Relaxed structures: Fe4PtNi3

One point defect at a time was put into Fe4PtNi3: Ni vacancy (site 2 of 3); O interstitial. The perfect cell has 32 atoms. Its lattice was held, and the atoms relaxed.

Fe4PtNi3 (Pmma), spin-polarized, relaxed in PBEsol:
{"group": "Pmma", "cell": {"a": 8.251, "b": 5.054, "c": 4.402}, "sites": [["Fe", "4g", 0, 0.2415, 0], ["Fe", "4k", 0.25, 0.2421, 0.3268], ["Ni", "2c", 0, 0, 0.5], ["Ni", "2e", 0.25, 0, 0.8309], ["Ni", "2f", 0.25, 0.5, 0.8445], ["Pt", "2d", 0, 0.5, 0.5]]}

Fe4PtNi3 (Pmma), spin-polarized, relaxed in r2SCAN:
{"group": "Pmma", "cell": {"a": 8.379, "b": 5.14, "c": 4.428}, "sites": [["Fe", "4g", 0, 0.2402, 0], ["Fe", "4k", 0.25, 0.2406, 0.336], ["Ni", "2c", 0, 0, 0.5], ["Ni", "2e", 0.25, 0, 0.8349], ["Ni", "2f", 0.25, 0.5, 0.8495], ["Pt", "2d", 0, 0.5, 0.5]]}

A neutral Ni vacancy (site 2 of 3) in Fe4PtNi3 (Pmma), 32-atom cell, spin-polarized, relaxed in PBEsol:
{"group": "Amm2", "cell": {"a": 8.251, "b": 10.108, "c": 8.803}, "sites": [["Fe", "4d", 0, 0.121, 0.3366], ["Fe", "4d", 0, 0.1211, 0.8363], ["Fe", "4e", 0.5, 0.1188, 0.1677], ["Fe", "4e", 0.5, 0.122, 0.6613], ["Fe", "8f", 0.2502, 0.1205, 0.0003], ["Fe", "8f", 0.2516, 0.1207, 0.4985], ["Ni", "2a", 0, 0, 0.0831], ["Ni", "2a", 0, 0, 0.584], ["Ni", "2b", 0.5, 0, 0.9157], ["Ni", "4c", 0.2482, 0, 0.2494], ["Ni", "4c", 0.2508, 0, 0.7478], ["Ni", "4d", 0, 0.2496, 0.5781], ["Ni", "4e", 0.5, 0.2492, 0.925], ["Pt", "8f", 0.2511, 0.2496, 0.2505]]}

A neutral Ni vacancy (site 2 of 3) in Fe4PtNi3 (Pmma), 32-atom cell, spin-polarized, relaxed in r2SCAN:
{"group": "Amm2", "cell": {"a": 8.379, "b": 10.28, "c": 8.855}, "sites": [["Fe", "4d", 0, 0.1189, 0.8309], ["Fe", "4d", 0, 0.1208, 0.3329], ["Fe", "4e", 0.5, 0.1172, 0.1765], ["Fe", "4e", 0.5, 0.123, 0.6697], ["Fe", "8f", 0.2505, 0.1193, 0.9993], ["Fe", "8f", 0.252, 0.1202, 0.4975], ["Ni", "2a", 0, 0, 0.0807], ["Ni", "2a", 0, 0, 0.5808], ["Ni", "2b", 0.5, 0, 0.9201], ["Ni", "4c", 0.2465, 0, 0.2485], ["Ni", "4c", 0.2534, 0, 0.7445], ["Ni", "4d", 0, 0.2498, 0.075], ["Ni", "4e", 0.5, 0.2491, 0.9303], ["Pt", "8f", 0.2507, 0.2497, 0.2498]]}

A neutral O interstitial in Fe4PtNi3 (Pmma), 32-atom cell, spin-polarized, relaxed in PBEsol:
33
Lattice="0 5.0538 4.4017 0 -5.0538 4.4017 8.2507 0 0" pbc="T T T"
Ni 2.061 -0.01 0.737
Fe 6.188 1.233 1.44
Fe 6.19 -1.214 1.45
Pt 4.024 2.413 2.128
Ni 4.118 -0.047 2.174
Ni 8.242 0.004 2.173
Fe 2.056 -1.243 2.933
Fe 2.022 1.194 2.955
Ni 6.188 -0.008 3.619
Ni 6.195 -2.456 3.684
Ni 6.204 2.39 3.713
Fe 0.083 -3.79 4.407
Fe 4.096 -3.836 4.366
Fe 0.013 -1.211 4.372
Fe 4.116 -1.248 4.352
Fe 0.008 1.214 4.387
Fe 4.095 1.177 4.375
Fe 0.032 3.839 4.394
Fe 4.089 3.806 4.404
Ni 2.042 -2.52 5.047
Ni 2.053 -0.012 5.113
Ni 2.06 2.519 5.074
Fe 6.211 -1.218 5.733
Fe 6.199 1.251 5.788
Ni 4.057 -0.02 6.523
Pt -0.001 -2.515 6.591
Ni 0.028 0.007 6.578
Pt 4.129 2.495 6.573
Pt 8.248 2.525 6.58
Fe 2.062 1.216 7.334
Fe 2.044 -1.231 7.361
O 5.402 -1.082 7.449
Ni 6.359 0.265 8.128

A neutral O interstitial in Fe4PtNi3 (Pmma), 32-atom cell, spin-polarized, relaxed in r2SCAN:
33
Lattice="0 5.14 4.4277 0 -5.14 4.4277 8.3791 0 0" pbc="T T T"
Ni 2.078 -0.017 0.723
Fe 6.284 -1.22 1.514
Fe 6.276 1.249 1.475
Ni 4.184 -0.051 2.192
Ni 8.36 0.007 2.177
Pt 4.086 2.449 2.161
Fe 2.099 -1.277 2.909
Fe 2.041 1.194 2.925
Ni 6.289 -0.003 3.65
Ni 6.305 -2.488 3.731
Ni 6.288 2.417 3.739
Fe 0.085 -3.854 4.424
Fe 4.131 -3.901 4.401
Fe 4.172 -1.277 4.392
Fe 0.047 -1.225 4.387
Fe 0.009 1.225 4.407
Fe 4.156 1.172 4.408
Fe 0.032 3.91 4.411
Fe 4.101 3.878 4.441
Ni 2.074 -2.575 5.069
Ni 2.096 -0.02 5.135
Ni 2.088 2.542 5.082
Fe 6.319 -1.187 5.769
Fe 6.316 1.303 5.839
Pt 8.365 -2.555 6.627
Ni 0.033 0.011 6.621
Ni 4.132 -0.038 6.591
Pt 4.209 2.523 6.612
Pt 0.001 2.575 6.611
Fe 2.098 1.233 7.331
Fe 2.074 -1.251 7.367
O 5.523 -1.107 7.542
Ni 6.443 0.312 8.171
